Computed properties of Cs2MgBrClI2 (Immm)

This crystal was modelled from K2MgCl2I2 (I4/mmm) by replacing 50% of the Cl by Br in an ordered pattern, then replacing K by Cs.

How was it computed?
r2SCAN: meta-GGA DFT (our DFT code), gave the structure
HSE06: hybrid DFT (Quantum ESPRESSO), at the r2SCAN geometry
PBEsol: plane-wave DFT (VASP), relaxed for itself

Computing times, on virtual CPUs of a shared AMD EPYC server
Method | k-points | One run
r2SCAN (our DFT code) | 5×5×5 | 54 s on 1 CPU
PBEsol (VASP) | 5×5×5 | not given
r2SCAN+D4 (our DFT code) | 5×5×5 | 34 s on 1 CPU
TASK (GPAW) | 5×5×5 | not given
HSE06 (Quantum ESPRESSO) | 3×3×3 | not given
RS-DDH (our DFT code) | 3×3×3 | 54 s on 1 CPU
HSE06+BSE (VASP) | 5×5×5 | not given
One run is the wall time to compute the 7-atom cell from scratch, at fixed geometry with those k-points, plus any analysis of its bands, orbitals and charges, which differs between methods. One run of RS-DDH (our DFT code) leaves out the run for its permittivity. The time of a method with +BSE in its name includes its semilocal bands and screening, but not the run whose gap it borrows.

The HSE06 k-mesh misses a band edge, which was reached by a step of 0.17 eV along the r2SCAN bands. Spin-orbit coupling is left out of the properties listed below, though the crystal holds I. The formation energy's elemental references include the Br2 molecule and the I2 molecule.

Where are the atoms?
The crystal is orthorhombic (Immm). Its primitive cell in extended XYZ format, in Å:
7
Lattice="0 -5.5601 0 -5.2433 0 0 2.6217 -2.7801 -9.3803" pbc="T T T"
Mg 0 0 0
Br 0 -2.78 0
Cl -2.622 0 0
Cs -2.622 -2.78 -2.518
Cs 0 -5.56 -6.862
I -2.622 -2.78 -6.465
I 0 -5.56 -2.916

What is known of its stability?
At 0 K, r2SCAN finds no imaginary vibration at the zone centre.

What does the calculation predict?
Band gap (eV): r2SCAN gives 3.98, HSE06 gives 4.39, PBEsol gives 3.31
Formation energy (eV/atom): r2SCAN gives −1.938, PBEsol gives −1.741
Volume per atom (Å³): r2SCAN gives 39.07, PBEsol gives 37.42
Mean static permittivity: r2SCAN gives 8.8, PBEsol gives 7.9
Bulk modulus (GPa): PBEsol gives 16

In r2SCAN the gap is direct; the valence edge is mainly I p. TASK in the program GPAW disagrees on the band gap, giving 5.90 eV. The hybrid RS-DDH in our DFT code disagrees on the band gap, giving 5.59 eV. Excitons were added by the Bethe-Salpeter equation (HSE06+BSE, in VASP), on PBEsol bands moved rigidly to the gap of HSE06. In tests, such excitons' binding energies lay up to 35% above those of published calculations. The ions are held still. In a polar crystal their screening weakens the real binding, at times severalfold if it is well under 1 eV. The equation's k-mesh and limited bands can put its refractive index 5% off, or 10% near the absorption edge. HSE06's gap is often 1 to 3 eV too narrow in a wide-gap crystal, and about 1 eV in a thin film, which puts the excitons too low by as much, and an index up to 15% too high. In HSE06+BSE, the lowest direct exciton's binding energy is 0.57 eV, the lowest bright exciton's energy is 3.82 eV and the mean refractive index at 589 nm is 1.98. The binding energy counts from the smallest direct gap, and that exciton is bright.